Relaxed structures: CoAgSi4

One point defect at a time was put into CoAgSi4: Co-on-Si antisite (10-fold site); Ag interstitial. The perfect cell has 24 atoms. Its lattice was held, and the atoms relaxed.

A neutral Co-on-Si antisite (10-fold site) in CoAgSi4 (R-3m), 24-atom cell, relaxed in PBEsol (Quantum ESPRESSO):
{"group": "R3m", "cell": {"a": 7.587, "c": 21.775}, "sites": [["Ag", "3a", 0, 0, 0.0044], ["Ag", "9b", 0.0407, 0.5204, 0.9966], ["Co", "3a", 0, 0, 0.5106], ["Co", "3a", 0, 0, 0.8838], ["Co", "9b", 0.173, 0.346, 0.8256], ["Si", "3a", 0, 0, 0.1229], ["Si", "3a", 0, 0, 0.4084], ["Si", "3a", 0, 0, 0.6129], ["Si", "9b", 0.0105, 0.5052, 0.8697], ["Si", "9b", 0.0154, 0.5077, 0.3918], ["Si", "9b", 0.0266, 0.5133, 0.595], ["Si", "9b", 0.1711, 0.3422, 0.4735]]}

A neutral Ag interstitial in CoAgSi4 (R-3m), 24-atom cell, relaxed in PBEsol (Quantum ESPRESSO):
25
Lattice="7.5866 0 0 3.7933 -6.5702 0 0 -4.3801 -7.2584" pbc="T T T"
Ag 6.45 -7.682 -7.189
Ag 3.595 -4.507 -7.18
Ag 4.027 -7.264 -6.228
Si 10.347 -9.389 -5.94
Si 7.978 -8.981 -5.756
Si 5.725 -5.277 -5.782
Si 1.851 -5.477 -5.517
Si 5.805 -7.567 -4.429
Si 9.429 -7.483 -4.21
Si 3.741 -4.36 -4.236
Si 7.669 -4.382 -4.219
Co 3.786 -8.668 -3.96
Co 7.588 -8.686 -3.558
Co 5.715 -5.399 -3.537
Co 9.487 -5.388 -3.208
Si 3.848 -6.497 -2.788
Si 5.716 -3.22 -2.804
Si 1.868 -3.132 -2.838
Si 7.519 -6.537 -2.611
Si 7.536 -2.064 -1.745
Si 3.875 -2.258 -1.372
Si 5.641 -5.331 -1.284
Si 9.482 -5.499 -1.047
Ag 1.632 -2.925 -0.193
Ag 0.223 -0.272 -0.012
